Relaxed structures: TaWS3Te

Sheets with different numbers of (100) layers were taken from layered TaWS3Te, stacked as in the bulk. Indices refer to the conventional cell of the ordered crystal (Cm). Each sheet stands free in vacuum, and its atoms and in-plane lattice relaxed.

TaWS3Te (Cm), relaxed in rVV10 (our DFT code):
{"group": "Cm", "cell": {"a": 13.423, "b": 3.272, "c": 5.883, "beta": 98.8}, "sites": [["S", "2a", 0.1098, 0.5, 0.8728], ["S", "2a", 0.3728, 0, 0.7959], ["S", "2a", 0.3788, 0.5, 0.2863], ["Ta", "2a", 0.4903, 0, 0.5093], ["Te", "2a", 0.1486, 0, 0.3757], ["W", "2a", 0.4935, 0.5, 0.9913]]}

TaWS3Te (Cm), relaxed in optB88-vdW (CP2K):
{"group": "Cm", "cell": {"a": 13.455, "b": 3.264, "c": 5.851, "beta": 98.22}, "sites": [["S", "2a", 0.1077, 0.5, 0.8697], ["S", "2a", 0.374, 0, 0.7983], ["S", "2a", 0.3812, 0.5, 0.2903], ["Ta", "2a", 0.4902, 0, 0.5099], ["Te", "2a", 0.1476, 0, 0.3727], ["W", "2a", 0.4931, 0.5, 0.9906]]}

A sheet of TaWS3Te (Cm), 1 layer, relaxed in r2SCAN+D3(BJ) (our DFT code):
6
Lattice="5.8091 0 0 0 3.2316 0 0 0 16.654" pbc="T T F"
Te 3.931 0 6.515
S 0.963 1.616 7.046
W 0.032 0 8.553
Ta 2.84 1.616 8.6
S 3.89 0 10.053
S 0.931 1.616 10.12

A sheet of TaWS3Te (Cm), 1 layer, relaxed in rVV10 (our DFT code):
6
Lattice="5.879 0 0 0 3.2827 0 0 0 16.654" pbc="T T F"
Te 3.972 0 6.489
S 0.975 1.641 7.024
W 0.033 0 8.554
Ta 2.876 1.641 8.602
S 3.938 0 10.074
S 0.942 1.641 10.144

A sheet of TaWS3Te (Cm), 1 layer, relaxed in optB88-vdW (CP2K):
6
Lattice="5.8407 0 0 0 3.2731 0 0 0 16.654" pbc="T T F"
Te 3.944 0 6.491
S 0.97 1.637 7.046
W 0.036 0 8.56
Ta 2.856 1.637 8.602
S 3.909 0 10.053
S 0.94 1.637 10.136

A sheet of TaWS3Te (Cm), 2 layers, relaxed in r2SCAN+D3(BJ) (our DFT code):
12
Lattice="5.8038 0 0 0 3.2245 0 0 0 23.283" pbc="T T F"
Te 3.927 0 6.527
S 0.957 1.612 7.054
W 0.03 0 8.568
Ta 2.828 1.612 8.607
S 3.887 0 10.065
S 0.925 1.612 10.139
Te 2.926 1.612 13.14
S 5.767 0 13.653
Ta 1.836 0 15.216
W 4.837 1.612 15.165
S 5.732 0 16.737
S 2.89 1.612 16.677

A sheet of TaWS3Te (Cm), 2 layers, relaxed in rVV10 (our DFT code):
12
Lattice="5.8769 0 0 0 3.2779 0 0 0 23.283" pbc="T T F"
Te 3.966 0 6.482
S 0.965 1.639 7.012
W 0.028 0 8.549
Ta 2.862 1.639 8.587
S 3.933 0 10.063
S 0.933 1.639 10.145
Te 2.962 1.639 13.131
S 5.845 0 13.652
Ta 1.865 0 15.241
W 4.904 1.639 15.186
S 2.931 1.639 16.719
S 5.808 0 16.783

A sheet of TaWS3Te (Cm), 2 layers, relaxed in optB88-vdW (CP2K):
12
Lattice="5.8436 0 0 0 3.271 0 0 0 23.283" pbc="T T F"
Te 3.929 0 6.48
S 0.949 1.636 7.028
W 0.02 0 8.548
Ta 2.833 1.636 8.581
S 3.896 0 10.031
S 0.92 1.636 10.127
Te 2.956 1.636 13.144
S 5.823 0 13.681
Ta 1.863 0 15.247
W 4.891 1.636 15.201
S 2.922 1.636 16.701
S 5.79 0 16.781
